Crystal record: Ti2MoGa2 (C2/m)

Ti2MoGa2 was modelled from Ti2MoAl2 (C2/m) by replacing Al by Ga.

Method
r2SCAN: meta-GGA DFT (our DFT code), gave the structure
HSE06: hybrid DFT (our DFT code), relaxed for itself

Computing times, on virtual CPUs of a shared AMD EPYC server
Method | k-points | One run
r2SCAN (our DFT code) | 9×9×14 | 1.8 min on 1 CPU
MS0 (VASP) | 9×9×14 | not given
r2SCAN+SOC (our DFT code) | 9×9×14 | 98 s on 4 CPUs
HSEsol (our DFT code) | 7×7×11 | 71 s on 4 CPUs
HSE06 (our DFT code) | 7×7×11 | 72 s on 4 CPUs
One run is the wall time to compute the 5-atom cell from scratch, at fixed geometry with those k-points, plus any analysis of its bands, orbitals and charges, which differs between methods.

The plasma energy is the unscreened one, from the bands' slopes on the Fermi surface, which was sampled on a fine grid of its own, and not on the k-mesh. It is not the plasmon's energy, which is shifted by transitions between bands. Among metals that have been measured, Drude fits to optical data mostly come within 10% of such values for simple and noble metals. They are up to about 40% lower for transition metals and their compounds, and lower still for strongly correlated ones. The mean over directions is a root mean square. The resistivity is only the part that phonons cause in a perfect, ordered crystal, by the Boltzmann equation with harmonic phonons and no thermal expansion. In tests, half of 74 compounds measured 1.1 to 2 times r2SCAN's value, or 1.2 to 2.1 times PBEsol's, in part from their defects. A quarter measured more, carbides often several times as much, and a few about a third less than was computed. The mean over directions is the inverse of the mean conductivity, and is near a polycrystal's value. HSE06 tends to make a metal's bands too wide and its moments too large, so a GGA is often nearer to measurement.

Structure
The crystal is monoclinic (C2/m). Its primitive cell in POSCAR format:
Ti2MoGa2
1.0
6.4443 -2.169 -0.0253
6.4443 2.169 -0.0253
-0.5793 0 2.7938
Ga Ti Mo
2 2 1
Direct
0.1941 0.1941 0.4761
0.8059 0.8059 0.5239
0.3959 0.3959 0.1591
0.6041 0.6041 0.8409
0 0 0

Stability
At 0 K, r2SCAN finds no imaginary vibration in a supercell of 225 atoms.

Properties
Property | Method and value
Formation energy (eV/atom) | r2SCAN gives −0.341, HSE06 gives −0.340
Volume per atom (Å³) | r2SCAN gives 15.61, HSE06 gives 15.63
Resistivity from phonons at 300 K (mean over directions), in μΩ cm | r2SCAN gives 59.3
Drude plasma energy (mean over directions), in eV | r2SCAN gives 3.08

It has no band gap in r2SCAN, and the states at the Fermi level are mainly Ti d. It has none in HSEsol or HSE06 either.